Relaxed structures: MgZnO2

One point defect at a time was put into MgZnO2: O vacancy (next to 1 Mg and 3 Zn); Zn vacancy; Cu interstitial. The perfect cell has 36 atoms. Its lattice was held, and the atoms relaxed.

A neutral O vacancy (next to 1 Mg and 3 Zn) in MgZnO2 (P3m1), 36-atom cell, relaxed in PBEsol (VASP):
{"group": "R3m", "cell": {"a": 9.802, "c": 15.389}, "sites": [["Mg", "3a", 0, 0, 0.0985], ["Mg", "3a", 0, 0, 0.4453], ["Mg", "3a", 0, 0, 0.7769], ["Mg", "18c", 0.0002, 0.3346, 0.7758], ["O", "3a", 0, 0, 0.5745], ["O", "3a", 0, 0, 0.9068], ["O", "9b", 0.2203, 0.1101, 0.406], ["O", "9b", 0.2218, 0.4436, 0.7388], ["O", "9b", 0.222, 0.444, 0.4084], ["O", "18c", 0.0066, 0.3385, 0.9057], ["Zn", "9b", 0.1951, 0.0975, 0.2762], ["Zn", "9b", 0.2206, 0.4413, 0.6089], ["Zn", "9b", 0.221, 0.442, 0.2793]]}

A neutral Cu interstitial in MgZnO2 (P3m1), 36-atom cell, relaxed in PBEsol (VASP):
37
Lattice="0 -5.6591 5.1298 4.9009 -2.8295 -5.1298 4.9009 2.8295 5.1298" pbc="T T T"
Zn 5.365 -2.561 -3.556
Cu 4.077 -3.305 -1.873
Mg 4.841 -6.465 -0.338
O 4.761 -2.91 -0.256
Mg 1.722 -1.064 -0.338
Mg 8.136 -0.962 -0.196
Mg 6.493 -3.769 0.024
Mg 4.883 -0.981 0.024
Mg 3.084 -3.878 0.291
O 4.918 -6.395 1.671
O 1.822 -1.032 1.671
O 8.08 -0.994 1.76
O 6.476 -3.763 1.984
O 4.88 -0.999 1.984
O 3.194 -3.815 2.196
Zn 6.519 -5.629 2.549
Zn 3.285 -0.028 2.549
Zn 3.309 -5.746 2.556
Zn 4.858 -2.854 2.646
Zn 1.579 -2.75 2.556
Zn 8.063 -2.842 2.552
Zn 6.471 -0.085 2.552
O 3.323 -5.692 4.505
O 6.479 -5.693 4.519
O 1.633 -2.765 4.505
O 8.02 -2.811 4.545
O 6.477 -0.137 4.545
O 3.21 -0.031 4.519
O 4.862 -2.852 4.637
Mg 3.209 -3.806 5.041
Mg 6.465 -3.834 5.149
Mg 4.813 -0.973 5.149
O 3.228 -3.795 7.075
O 6.515 -3.826 7.17
O 4.845 -0.933 7.17
Zn 4.865 -2.85 7.623
O 4.938 -2.808 9.727
